Relaxed structures: LuNbO4

Films of LuNbO4 with (010) faces were cut to different thicknesses. Each has the bulk's composition, and bare surfaces. The in-plane lattice was held at the bulk's, and all atoms relaxed.

The (010) surface of LuNbO4 (C2/c), 5.4 Å film, relaxed in HSE06:
12
Lattice="5.226 0.008 0 -0.3869 5.0243 0 0 0 17.7107" pbc="T T F"
O 3.614 2.794 6.549
O 1.031 4.75 6.549
Nb 2.323 3.772 7.404
Lu -0.097 1.256 7.556
O 3.601 0.059 8.397
O 1.432 2.461 8.397
O 0.988 0.055 9.313
O 4.045 2.465 9.313
Lu 2.516 1.26 10.155
Nb -0.29 3.768 10.307
O 1.001 2.79 11.162
O 3.644 4.754 11.162

The (010) surface of LuNbO4 (C2/c), 5.4 Å film, relaxed in PBEsol:
12
Lattice="5.1975 -0.0011 0 -0.3937 5.01 0 0 0 17.7107" pbc="T T F"
O 3.591 2.761 6.566
O 1.016 4.753 6.566
Nb 2.304 3.757 7.437
Lu -0.098 1.253 7.546
O 3.613 0.052 8.43
O 1.388 2.452 8.43
O 1.014 0.053 9.281
O 3.987 2.451 9.281
Lu 2.5 1.252 10.165
Nb -0.295 3.758 10.274
O 0.992 2.762 11.145
O 3.615 4.752 11.145

The (010) surface of LuNbO4 (C2/c), 5.4 Å film, relaxed in r2SCAN:
12
Lattice="5.2093 0.0307 0 -0.3639 5.0408 0 0 0 17.7107" pbc="T T F"
O 3.619 2.798 6.561
O 1.044 4.794 6.561
Nb 2.332 3.796 7.43
Lu -0.091 1.26 7.548
O 3.618 0.071 8.411
O 1.409 2.48 8.411
O 1.013 0.056 9.3
O 4.014 2.495 9.3
Lu 2.514 1.276 10.163
Nb -0.273 3.781 10.281
O 1.014 2.783 11.15
O 3.649 4.809 11.15

The (010) surface of LuNbO4 (C2/c), 10.8 Å film, relaxed in HSE06:
24
Lattice="5.226 0.008 0 -0.3869 5.0243 0 0 0 23.1007" pbc="T T F"
O 3.625 2.825 6.521
O 1.02 4.719 6.521
Nb 2.323 3.772 7.387
Lu -0.097 1.256 7.527
O 3.548 0.112 8.368
O 1.484 2.408 8.368
O 4.128 2.561 9.267
O 0.518 4.983 9.267
Lu 2.516 1.26 10.136
Nb -0.29 3.768 10.391
O 1.081 2.701 11.186
O 3.564 4.844 11.186
O 1.275 0.188 11.915
O 3.758 2.332 11.915
Nb -0.097 1.256 12.71
Lu 2.323 3.772 12.965
O 4.321 0.049 13.834
O 0.711 2.471 13.834
O 3.355 2.624 14.733
O 1.291 4.92 14.733
Lu -0.29 3.768 15.574
Nb 2.516 1.26 15.713
O 3.819 0.313 16.579
O 1.214 2.207 16.579

The (010) surface of LuNbO4 (C2/c), 10.8 Å film, relaxed in PBEsol:
24
Lattice="5.1975 -0.0011 0 -0.3937 5.01 0 0 0 23.1007" pbc="T T F"
O 3.608 2.796 6.555
O 0.999 4.718 6.555
Nb 2.304 3.757 7.432
Lu -0.098 1.253 7.543
O 3.546 0.111 8.415
O 1.455 2.392 8.415
O 4.084 2.543 9.258
O 0.523 4.971 9.258
Lu 2.5 1.252 10.15
Nb -0.295 3.758 10.396
O 1.078 2.678 11.198
O 3.529 4.836 11.198
O 1.275 0.173 11.903
O 3.725 2.331 11.903
Nb -0.098 1.253 12.705
Lu 2.304 3.757 12.951
O 4.281 0.038 13.843
O 0.72 2.466 13.843
O 3.349 2.616 14.686
O 1.258 4.897 14.686
Lu -0.295 3.758 15.557
Nb 2.5 1.252 15.669
O 3.805 0.291 16.545
O 1.196 2.213 16.545

The (010) surface of LuNbO4 (C2/c), 10.8 Å film, relaxed in r2SCAN:
24
Lattice="5.2093 0.0307 0 -0.3639 5.0408 0 0 0 23.1007" pbc="T T F"
O 3.632 2.831 6.538
O 1.031 4.761 6.538
Nb 2.332 3.796 7.419
Lu -0.091 1.26 7.529
O 3.558 0.127 8.39
O 1.469 2.424 8.39
O 4.102 2.583 9.255
O 0.562 5.009 9.255
Lu 2.514 1.276 10.146
Nb -0.273 3.781 10.366
O 1.099 2.725 11.187
O 3.564 4.867 11.187
O 1.281 0.205 11.914
O 3.746 2.346 11.914
Nb -0.091 1.26 12.735
Lu 2.332 3.796 12.955
O 4.284 0.062 13.845
O 0.744 2.489 13.845
O 3.376 2.648 14.711
O 1.287 4.944 14.711
Lu -0.273 3.781 15.572
Nb 2.514 1.276 15.681
O 3.814 0.311 16.562
O 1.213 2.24 16.562

The (010) surface of LuNbO4 (C2/c), 16.2 Å film, relaxed in HSE06:
36
Lattice="5.226 0.008 0 -0.3869 5.0243 0 0 0 28.4908" pbc="T T F"
O 3.625 2.825 6.501
O 1.02 4.719 6.501
Nb 2.323 3.772 7.367
Lu -0.097 1.256 7.507
O 3.548 0.112 8.349
O 1.485 2.409 8.349
O 4.13 2.561 9.245
O 0.515 4.984 9.245
Lu 2.516 1.26 10.116
Nb -0.29 3.768 10.37
O 1.084 2.708 11.169
O 3.562 4.837 11.169
O 1.28 0.201 11.887
O 3.753 2.319 11.887
Nb -0.097 1.256 12.695
Lu 2.323 3.772 12.929
O 0.652 2.517 13.81
O 3.994 5.027 13.81
O 3.265 2.521 14.68
O 1.381 5.023 14.68
Lu -0.29 3.768 15.562
Nb 2.516 1.26 15.796
O 3.893 0.205 16.603
O 1.14 2.315 16.603
O 3.697 2.712 17.322
O 0.949 4.833 17.322
Nb 2.323 3.772 18.121
Lu -0.097 1.256 18.375
O 1.517 2.557 19.246
O 3.128 4.988 19.246
O 0.935 0.108 20.142
O 4.098 2.413 20.142
Lu 2.516 1.26 20.984
Nb -0.29 3.768 21.123
O 1.012 2.821 21.99
O 3.633 4.723 21.99

The (010) surface of LuNbO4 (C2/c), 16.2 Å film, relaxed in PBEsol:
36
Lattice="5.1975 -0.0011 0 -0.3937 5.01 0 0 0 28.4908" pbc="T T F"
O 3.608 2.796 6.555
O 0.999 4.718 6.555
Nb 2.304 3.757 7.432
Lu -0.098 1.253 7.544
O 3.545 0.112 8.416
O 1.456 2.392 8.416
O 4.086 2.544 9.256
O 0.521 4.97 9.256
Lu 2.5 1.252 10.149
Nb -0.295 3.758 10.396
O 1.079 2.681 11.201
O 3.528 4.833 11.201
O 1.281 0.183 11.894
O 3.72 2.321 11.894
Nb -0.098 1.253 12.704
Lu 2.304 3.757 12.94
O 0.653 2.516 13.835
O 3.954 4.998 13.835
O 3.252 2.515 14.656
O 1.356 4.999 14.656
Lu -0.295 3.758 15.551
Nb 2.5 1.252 15.787
O 3.88 0.183 16.597
O 1.121 2.321 16.597
O 3.678 2.681 17.29
O 0.929 4.833 17.29
Nb 2.304 3.757 18.094
Lu -0.098 1.253 18.342
O 1.487 2.545 19.235
O 3.12 4.969 19.235
O 0.946 0.112 20.075
O 4.054 2.392 20.075
Lu 2.5 1.252 20.947
Nb -0.295 3.758 21.058
O 1.009 2.796 21.936
O 3.598 4.717 21.936

The (010) surface of LuNbO4 (C2/c), 16.2 Å film, relaxed in r2SCAN:
36
Lattice="5.2093 0.0307 0 -0.3639 5.0408 0 0 0 28.4908" pbc="T T F"
O 3.632 2.831 6.525
O 1.031 4.761 6.525
Nb 2.332 3.796 7.406
Lu -0.091 1.26 7.516
O 3.557 0.127 8.378
O 1.47 2.424 8.378
O 4.104 2.583 9.24
O 0.559 5.009 9.24
Lu 2.514 1.276 10.132
Nb -0.273 3.781 10.353
O 1.102 2.733 11.177
O 3.561 4.859 11.177
O 1.285 0.218 11.892
O 3.743 2.333 11.892
Nb -0.091 1.26 12.727
Lu 2.332 3.796 12.926
O 0.681 2.537 13.831
O 3.983 5.055 13.831
O 3.285 2.552 14.66
O 1.378 5.04 14.66
Lu -0.273 3.781 15.565
Nb 2.514 1.276 15.764
O 3.889 0.234 16.599
O 1.138 2.317 16.599
O 3.707 2.748 17.314
O 0.956 4.844 17.314
Nb 2.332 3.796 18.138
Lu -0.091 1.26 18.358
O 1.5 2.568 19.25
O 3.164 5.024 19.25
O 0.953 0.112 20.113
O 4.075 2.439 20.113
Lu 2.514 1.276 20.975
Nb -0.273 3.781 21.085
O 1.028 2.816 21.966
O 3.636 4.776 21.966
